Computed properties of Ti5Ge2Si3 (P2/m)

This crystal was modelled from Co5Ge2Si3 (P2/m; itself made from CoSi by substitution) by replacing Co by Ti.

Method
PBEsol: plane-wave DFT (VASP), gave the structure
MACE-MPA-0: machine-learned potential, relaxed for itself
r2SCAN+rVV10: meta-GGA DFT (VASP), at the PBEsol geometry

Computing times, on virtual CPUs of a shared Intel Xeon server
Method | k-points | One run
PBEsol (VASP) | 5×11×5 | 3 min on 2 CPUs
r2SCAN+rVV10 (VASP) | 5×11×5 | 5.6 min on 8 CPUs
MACE-MPA-0 | n/a | under 1 s on 1 CPU
One run is the wall time to compute the 10-atom cell from scratch, at fixed geometry with those k-points, plus any analysis of its bands, orbitals and charges, which differs between methods.

The cell's proportions changed by 25% as it relaxed. A machine-learned potential finds that this structure, once disturbed, distorts and gains at least 27 meV per atom. The density of states is a broadened average over interpolated bands, and can be 20% or more from the value at the Fermi level itself.

Structure
The crystal is monoclinic (P2/m). Its primitive cell in JSON:
{"lattice_angstrom": [[8.0369, 0.0, -0.9177], [0.0, 2.7659, 0.0], [-0.8997, 0.0, 6.6533]], "species": ["Si", "Si", "Si", "Ti", "Ti", "Ti", "Ti", "Ti", "Ge", "Ge"], "fractional": [[0.3013, 0.5, 0.1038], [0.5, 0.5, 0.5], [0.6987, 0.5, 0.8962], [0.0, 0.0, 0.0], [0.2059, 0.0, 0.3984], [0.4061, 0.0, 0.8012], [0.5939, 0.0, 0.1988], [0.7941, 0.0, 0.6016], [0.8966, 0.5, 0.296], [0.1034, 0.5, 0.704]]}

Properties
Property | Method and value
Formation energy (eV/atom) | PBEsol gives −0.564, MACE-MPA-0 gives −0.482
Volume per atom (Å³) | PBEsol gives 14.56, MACE-MPA-0 gives 14.82
Density of states at E_F (states/eV per atom) | PBEsol gives 0.56, r2SCAN+rVV10 gives 0.48

It has no band gap in PBEsol, and the states at the Fermi level are mainly Ti d.

Stability
At 0 K, MACE-MPA-0 finds it unstable, with imaginary vibration at the zone centre (down to 88i cm⁻¹).